Crystal record: RbNaPtH2 (R3m)

This crystal was built from Rb2PtH2 (R-3m) by replacing 50% of the Rb by K in an ordered pattern, then replacing K by Na.

Method
r2SCAN: meta-GGA DFT (our DFT code), gave the structure
HSE06: hybrid DFT (VASP), at the r2SCAN geometry
PBEsol: plane-wave DFT (VASP), relaxed for itself

Computing times, on virtual CPUs of a shared AMD EPYC server
Method | k-points | One run
r2SCAN (our DFT code) | 6×6×6 | 34 s on 1 CPU
PBEsol (VASP) | 6×6×6 | not given
HSE06 (VASP) | 3×3×3 | not given
HISS (our DFT code) | 3×3×3 | 28 s on 1 CPU
RPA@r2SCAN (VASP) | n/a | not given
One run is the wall time to compute the 5-atom cell from scratch, at fixed geometry with those k-points, plus any analysis of its bands, orbitals and charges, which differs between methods. The RPA's time for a cell covers about twenty starts of its program, on the primitive cell and several k-meshes, which count as one run.

Spin-orbit coupling is left out of the properties listed below, though the crystal holds Pt.

Properties
Property | r2SCAN | HSE06 | PBEsol
Band gap (eV) | 2.15 | 2.64 | 1.85
Formation energy (eV/atom) | −0.297 | n/a | −0.196
Volume per atom (Å³) | 24.87 | n/a | 24.18
Mean static permittivity | n/a | n/a | 8.2
Bulk modulus (GPa) | n/a | n/a | 13
Harmonic-mean electron mass (m_e) | 0.542 | n/a | 0.521

In r2SCAN the gap is direct; the valence edge is mainly Pt d; the conduction edge is mainly Na s and Rb s. LDA in our DFT code disagrees on the volume per atom, giving 22.43 Å³.

Stability
At 0 K, r2SCAN finds no imaginary vibration at the zone centre, though the machine-learned potential MACE-MPA-0+D3(BJ) finds a vibration that is very soft or unstable. The RPA's numerical error is about 5 meV per atom in a crystal with a clear gap and 15 in one without, or at times three times that, so it doesn't resolve smaller differences. In RPA@r2SCAN (VASP), at the r2SCAN geometry, this crystal's formation energy from the elements is −0.259 eV/atom.

Structure
The crystal is trigonal (R3m). Its primitive cell in fractional coordinates:
a, b, c = 4.768, 4.768, 6.889 Å; α, β, γ = 90°, 69.76°, 60°
H 0.1936 0.9032 0.7096
H 0.8446 0.0777 0.233
Rb 0.4867 0.7566 0.2699
Na 0.4547 0.2727 0.818
Pt 0.0204 0.9898 0.9694

Rb has 4 H at 2.76 to 2.78 Å.